Relaxed structures: IrCuF8

A uniaxial stress strained IrCuF8 along [100]. Positive strain is tensile. Indices refer to the conventional cell of the ordered crystal (Imm2). The atoms and the rest of the lattice relaxed, so that the only stress is the imposed one.

IrCuF8 (Imm2), spin-polarized, relaxed in PBEsol (VASP):
{"group": "Imm2", "cell": {"a": 6.4, "b": 7.456, "c": 5.581}, "sites": [["Cu", "2a", 0, 0, 0.7458], ["F", "4c", 0.1965, 0, 0.5302], ["F", "4c", 0.1983, 0, 0.0019], ["F", "4d", 0, 0.3145, 0.2687], ["F", "4d", 0, 0.3216, 0.7326], ["Ir", "2b", 0, 0.5, 0.4914]]}

IrCuF8 (Imm2), -0.75% uniaxial strain along [100], spin-polarized, relaxed in PBEsol (VASP):
{"group": "Imm2", "cell": {"a": 6.352, "b": 7.458, "c": 5.603}, "sites": [["Cu", "2a", 0, 0, 0.7441], ["F", "4c", 0.1965, 0, 0.0016], ["F", "4c", 0.1979, 0, 0.5294], ["F", "4d", 0, 0.3145, 0.2704], ["F", "4d", 0, 0.3215, 0.7324], ["Ir", "2b", 0, 0.5, 0.4922]]}

IrCuF8 (Imm2), -1.5% uniaxial strain along [100], spin-polarized, relaxed in PBEsol (VASP):
{"group": "Imm2", "cell": {"a": 6.304, "b": 7.46, "c": 5.624}, "sites": [["Cu", "2a", 0, 0, 0.7424], ["F", "4c", 0.1948, 0, 0.0013], ["F", "4c", 0.1993, 0, 0.5285], ["F", "4d", 0, 0.3146, 0.2722], ["F", "4d", 0, 0.3215, 0.7322], ["Ir", "2b", 0, 0.5, 0.4931]]}

IrCuF8 (Imm2), -2.25% uniaxial strain along [100], spin-polarized, relaxed in PBEsol (VASP):
{"group": "Imm2", "cell": {"a": 6.256, "b": 7.463, "c": 5.646}, "sites": [["Cu", "2a", 0, 0, 0.2593], ["F", "4c", 0.1931, 0, 0.999], ["F", "4c", 0.2006, 0, 0.4725], ["F", "4d", 0, 0.3146, 0.7261], ["F", "4d", 0, 0.3214, 0.2679], ["Ir", "2b", 0, 0.5, 0.5059]]}

IrCuF8 (Imm2), -2.25% uniaxial strain along [100], other dimensions held, spin-polarized, relaxed in PBEsol (VASP):
{"group": "Imm2", "cell": {"a": 6.256, "b": 7.455, "c": 5.58}, "sites": [["Cu", "2a", 0, 0, 0.7397], ["F", "4c", 0.1932, 0, 0.0025], ["F", "4c", 0.2006, 0, 0.524], ["F", "4d", 0, 0.3144, 0.2725], ["F", "4d", 0, 0.3209, 0.7356], ["Ir", "2b", 0, 0.5, 0.4951]]}
